Relaxed structures: Ti3Cu4Al2

In Ti3Cu4Al2, one Al atom in 8 was replaced by Ga or Cd. All runs used one cell of 36 atoms, in which the atoms and the lattice relaxed.

Ti3Cu4Al2 (P-3m1), spin-polarized, relaxed in PBEsol:
{"group": "P-3m1", "cell": {"a": 4.237, "c": 7.914}, "sites": [["Al", "2d", "1/3", "2/3", 0.2239], ["Cu", "2c", 0, 0, 0.341], ["Cu", "2d", "1/3", "2/3", 0.9059], ["Ti", "1a", 0, 0, 0], ["Ti", "2d", "1/3", "2/3", 0.5797]]}

Ga substituting for Al in Ti3Cu4Al2 (P-3m1), 1 in 8, spin-polarized, relaxed in r2SCAN:
{"group": "P3m1", "cell": {"a": 8.523, "c": 7.95}, "sites": [["Al", "1a", 0, 0, 0.7778], ["Al", "3d", 0.0004, 0.5002, 0.7779], ["Al", "3d", 0.3337, 0.1668, 0.2216], ["Cu", "1a", 0, 0, 0.0952], ["Cu", "1b", "1/3", "2/3", 0.9046], ["Cu", "1c", "2/3", "1/3", 0.339], ["Cu", "1c", "2/3", "1/3", 0.6635], ["Cu", "3d", 0.1655, 0.3309, 0.338], ["Cu", "3d", 0.1665, 0.3331, 0.6626], ["Cu", "3d", 0.3325, 0.1662, 0.9034], ["Cu", "3d", 0.5008, 0.0015, 0.0953], ["Ga", "1b", "1/3", "2/3", 0.2256], ["Ti", "1a", 0, 0, 0.4226], ["Ti", "1b", "1/3", "2/3", 0.5773], ["Ti", "1c", "2/3", "1/3", 0.0002], ["Ti", "3d", 0.0006, 0.5003, 0.422], ["Ti", "3d", 0.1669, 0.3339, 0.0007], ["Ti", "3d", 0.3339, 0.1669, 0.5767]]}

Ga substituting for Al in Ti3Cu4Al2 (P-3m1), 1 in 8, spin-polarized, relaxed in PBEsol:
{"group": "P3m1", "cell": {"a": 8.474, "c": 7.905}, "sites": [["Al", "1c", "2/3", "1/3", 0.2244], ["Al", "3d", 0.0004, 0.5002, 0.7765], ["Al", "3d", 0.1665, 0.3329, 0.2241], ["Cu", "1a", 0, 0, 0.093], ["Cu", "1b", "1/3", "2/3", 0.34], ["Cu", "1b", "1/3", "2/3", 0.6576], ["Cu", "1c", "2/3", "1/3", 0.9068], ["Cu", "3d", 0.1673, 0.3347, 0.9064], ["Cu", "3d", 0.3338, 0.1669, 0.3409], ["Cu", "3d", 0.3355, 0.1677, 0.6589], ["Cu", "3d", 0.5005, 0.0009, 0.0947], ["Ga", "1a", 0, 0, 0.7721], ["Ti", "1a", 0, 0, 0.4202], ["Ti", "1b", "1/3", "2/3", 0.9998], ["Ti", "1c", "2/3", "1/3", 0.5799], ["Ti", "3d", 0.0005, 0.5003, 0.421], ["Ti", "3d", 0.1663, 0.3327, 0.5803], ["Ti", "3d", 0.3327, 0.1664, 0.9993]]}

Cd substituting for Al in Ti3Cu4Al2 (P-3m1), 1 in 8, spin-polarized, relaxed in r2SCAN:
{"group": "P3m1", "cell": {"a": 8.549, "c": 7.987}, "sites": [["Al", "1a", 0, 0, 0.2187], ["Al", "3d", 0.3321, 0.166, 0.7775], ["Al", "3d", 0.5004, 0.0009, 0.222], ["Cd", "1b", "1/3", "2/3", 0.7799], ["Cu", "1a", 0, 0, 0.9008], ["Cu", "1b", "1/3", "2/3", 0.1079], ["Cu", "1c", "2/3", "1/3", 0.3451], ["Cu", "1c", "2/3", "1/3", 0.6715], ["Cu", "3d", 0.163, 0.326, 0.6585], ["Cu", "3d", 0.1671, 0.3342, 0.3353], ["Cu", "3d", 0.3315, 0.1658, 0.0945], ["Cu", "3d", 0.5052, 0.0104, 0.9057], ["Ti", "1a", 0, 0, 0.5729], ["Ti", "1b", "1/3", "2/3", 0.4228], ["Ti", "1c", "2/3", "1/3", 0.0072], ["Ti", "3d", 0.1665, 0.3331, 0.0006], ["Ti", "3d", 0.3327, 0.1663, 0.421], ["Ti", "3d", 0.5018, 0.0036, 0.5761]]}

Cd substituting for Al in Ti3Cu4Al2 (P-3m1), 1 in 8, spin-polarized, relaxed in PBEsol:
{"group": "P3m1", "cell": {"a": 8.495, "c": 7.942}, "sites": [["Al", "1c", "2/3", "1/3", 0.2209], ["Al", "3d", 0.167, 0.3341, 0.2242], ["Al", "3d", 0.5005, 0.001, 0.7752], ["Cd", "1a", 0, 0, 0.7764], ["Cu", "1a", 0, 0, 0.1036], ["Cu", "1b", "1/3", "2/3", 0.3496], ["Cu", "1b", "1/3", "2/3", 0.6672], ["Cu", "1c", "2/3", "1/3", 0.9026], ["Cu", "3d", 0.1714, 0.3428, 0.9074], ["Cu", "3d", 0.3327, 0.1663, 0.3408], ["Cu", "3d", 0.3405, 0.1702, 0.6565], ["Cu", "3d", 0.501, 0.002, 0.0918], ["Ti", "1a", 0, 0, 0.4181], ["Ti", "1b", "1/3", "2/3", 0.0076], ["Ti", "1c", "2/3", "1/3", 0.575], ["Ti", "3d", 0.1681, 0.3362, 0.5782], ["Ti", "3d", 0.3335, 0.1667, 0.0015], ["Ti", "3d", 0.5004, 0.0008, 0.4174]]}
